Computed properties of Hf2GaAl (Cmmm)

This crystal was built from Ti2GaAl (Cmmm; itself made from TiAl by substitution) by replacing Ti by Sc, then replacing Sc by Hf.

VASP relaxed the cell in PBE, with PBE PAW potentials (Al, Ga_d, Hf_pv), a 450 eV cutoff, Gaussian smearing of 0.1 eV. That geometry also served for r2SCAN (GPAW). A copy was also relaxed with the machine-learned potential PET-OMAD-S and LDA (GPAW).

Computing times, on virtual CPUs of a shared server
Method | k-points | One run
PBE (VASP) | 8×8×13 | not given
LDA (GPAW) | 8×8×13 | 68 s on 2 CPUs
r2SCAN (GPAW) | 8×8×13 | 2.4 min on 2 CPUs
PET-OMAD-S | n/a | under 1 s on 1 CPU
One run is the wall time to compute the 4-atom cell from scratch, at fixed geometry with those k-points, plus any analysis of its bands, orbitals and charges, which differs between methods.

A machine-learned potential finds that this structure, once disturbed, distorts and gains at least 11 meV per atom. The density of states is a broadened average over interpolated bands, and can be 20% or more from the value at the Fermi level itself. The Fermi velocity is from interpolated bands, which at times puts it 10 to 20% too low.

Formation energy (eV/atom): PBE gives −0.364, PET-OMAD-S gives −0.419, LDA gives −0.411
Volume per atom (Å³): PBE gives 18.62, PET-OMAD-S gives 18.11, LDA gives 17.51
Bulk modulus (GPa): PBE gives 111, PET-OMAD-S gives 119
Density of states at E_F (states/eV per atom): PBE gives 0.72, r2SCAN gives 0.65, LDA gives 0.69
Shear modulus (GPa): PBE gives 59, PET-OMAD-S gives 65
Debye temperature from elasticity (K): PBE gives 301, PET-OMAD-S gives 314
Highest phonon at Γ (cm⁻¹): PBE gives 293, PET-OMAD-S gives 315
Mean Fermi velocity (10⁵ m/s): PBE gives 4.5, r2SCAN gives 4.9, LDA gives 4.5

It has no band gap in PBE, and the states at the Fermi level are mainly Hf d.

At 0 K, PBE finds a vibration that is very soft or unstable, though PBE in the program GPAW finds no imaginary vibration at the zone centre.

Orthorhombic, Cmmm (No. 65), with a = 6.009 Å, b = 8.226 Å, c = 3.014 Å
Al 2b (0, 1/2, 0)
Hf 4f (1/4, 1/4, 1/2)
Ga 2a (0, 0, 0)